Crystal record: SnSi3C4 (Cm)

The starting structure is that of SiC (P6_3mc), with 1/4 of the Si replaced by Sn in one ordered arrangement.

Structure relaxed by PBEsol in the program VASP. Also run on that structure: the hybrid HSE06@PBE (GPAW). Relaxed separately: the machine-learned potential PET-MAD-S 1.6.

Computing times, on virtual CPUs of a shared server
Method | k-points | One run
PBEsol (VASP) | 8×5×8 | not given
r2SCAN (VASP) | 8×5×8 | not given
HSE06@PBE (GPAW) | 5×3×5 | 4.3 min on 2 CPUs
PET-MAD-S 1.6 | n/a | under 1 s on 1 CPU
One run is the wall time to compute the 8-atom cell from scratch, at fixed geometry with those k-points, plus any analysis of its bands, orbitals and charges, which differs between methods.

The HSE06@PBE k-mesh misses a band edge, which was reached by a step of 0.32 eV along the PBEsol bands. The formation energy's elemental references include diamond-cubic C. In PBEsol, the conduction edge lies off the points of symmetry and was only roughly located, which at times puts the electron mass 10% or more off.

data_SnSi3C4
_symmetry_space_group_name_H-M 'Cm'
_symmetry_Int_Tables_number 8
_cell_length_a 11.862
_cell_length_b 3.19
_cell_length_c 5.544
_cell_angle_alpha 90
_cell_angle_beta 117.47
_cell_angle_gamma 90
loop_
_atom_site_label
_atom_site_fract_x
_atom_site_fract_y
_atom_site_fract_z
C1 0.0761 0 0.435
C2 0.8143 0 0.4775
C3 0.5635 0 0.8735
C4 0.2973 0 0.9661
Si1 0.2533 0 0.5874
Si2 0.7443 0 0.0755
Si3 0.0025 0 0.6657
Sn1 0.4987 0 0.1693

Band gap (eV): PBEsol gives 1.87, HSE06@PBE gives 2.87
Formation energy (eV/atom): PBEsol gives 0.090, PET-MAD-S 1.6 gives 0.054
Volume per atom (Å³): PBEsol gives 11.63, PET-MAD-S 1.6 gives 11.73
Bulk modulus (GPa): PET-MAD-S 1.6 gives 199
Harmonic-mean electron mass (m_e): PBEsol gives 0.362
Harmonic-mean hole mass (m_e): PBEsol gives 0.67

In PBEsol the gap is indirect; the valence edge is mainly C p; the conduction edge is mainly Si p, Sn p and C p. The tight-binding model GFN1-xTB disagrees on the harmonic-mean hole mass, giving 1.25 m_e.

At 0 K, PBEsol finds no imaginary vibration at the zone centre. In PBEsol it is unstable against its elements.